Computed properties of Sc2HfO5 (Cmcm)

Sc2HfO5 was built from La2HfO5 (Cmcm) by replacing La by Sc.

How was it computed?
The geometry is from r2SCAN (our DFT code, 500 eV cutoff) under symmetry constraints. Single-point runs followed with the hybrid HSE06 (VASP). Values from PBEsol (our DFT code) follow a separate relaxation.

Computing times, on virtual CPUs of a shared AMD EPYC server
Method | k-points | One run
r2SCAN (our DFT code) | 7×7×3 | 53 s on 1 CPU
PBEsol (our DFT code) | 7×7×3 | 55 s on 1 CPU
r2SCAN+rVV10 (our DFT code) | 7×7×3 | 81 s on 2 CPUs
HSEsol+SOC (our DFT code) | 4×4×2 | 4 min on 6 CPUs
HSE06 (VASP) | 4×4×2 | not given
HSE06+BSE (VASP) | 6×6×2 | not given
One run is the wall time to compute the 16-atom cell from scratch, at fixed geometry with those k-points, plus any analysis of its bands, orbitals and charges, which differs between methods. The time of a method with +BSE in its name includes its semilocal bands and screening, but not the run whose gap it borrows.

For the thermal conductivity, force constants were fitted to randomly displaced supercells, with k-meshes of their own, for the phonons' Boltzmann equation with three-phonon, four-phonon and isotope scattering. The crystal is perfect, ordered and at its 0 K volume, and conduction and scattering by electrons are left out. With r2SCAN or PBEsol, half of about 90 measured crystals came within a fifth and nine in ten within a factor of 2, not counting the softest and most anharmonic, for which no value is given. Heat that tunnels between modes is added, by Wigner's formula. A learned potential lacks long-range dipole forces, and is typically 10 to 25% from DFT.

What does the calculation predict?
Band gap (eV): r2SCAN gives 5.30, HSE06 gives 6.55, PBEsol gives 4.74
Formation energy (eV/atom): r2SCAN gives −3.831, PBEsol gives −3.600
Volume per atom (Å³): r2SCAN gives 13.40, PBEsol gives 13.25
Mean lattice thermal conductivity at 300 K (W/(m K)): r2SCAN gives 12.1, PBEsol gives 10.9

In r2SCAN the gap is indirect; the valence edge is mainly O p; the conduction edge is mainly Sc d. PBEsol in the program GPAW has no result, as it didn't converge within the allowed steps. Excitons were added by the Bethe-Salpeter equation (HSE06+BSE, in VASP), on PBEsol bands moved rigidly to the gap of HSE06. In tests, such excitons' binding energies lay up to 35% above those of published calculations. The ions are held still. In a polar crystal their screening weakens the real binding, at times severalfold if it is well under 1 eV. The equation's k-mesh and limited bands can put its refractive index 5% off, or 10% near the absorption edge. HSE06's gap is often 1 to 3 eV too narrow in a wide-gap crystal, and about 1 eV in a thin film, which puts the excitons too low by as much, and an index up to 15% too high. In HSE06+BSE, the lowest direct exciton's binding energy is 0.90 eV, the lowest bright exciton's energy is 5.80 eV and the mean refractive index at 589 nm is 2.03. The binding energy counts from the smallest direct gap, and that exciton is bright.

What is known of its stability?
At 0 K, r2SCAN finds no imaginary vibration at the zone centre.

Where are the atoms?
Orthorhombic, Cmcm (No. 63), with a = 3.928 Å, b = 10.412 Å, c = 10.487 Å
O 4c (0, 0.2467, 3/4), 8f (0, 0.0466, 0.1165), 8f (0, 0.3012, 0.0777)
Sc 8f (0, 0.1382, 0.5597)
Hf 4c (0, 0.1859, 1/4)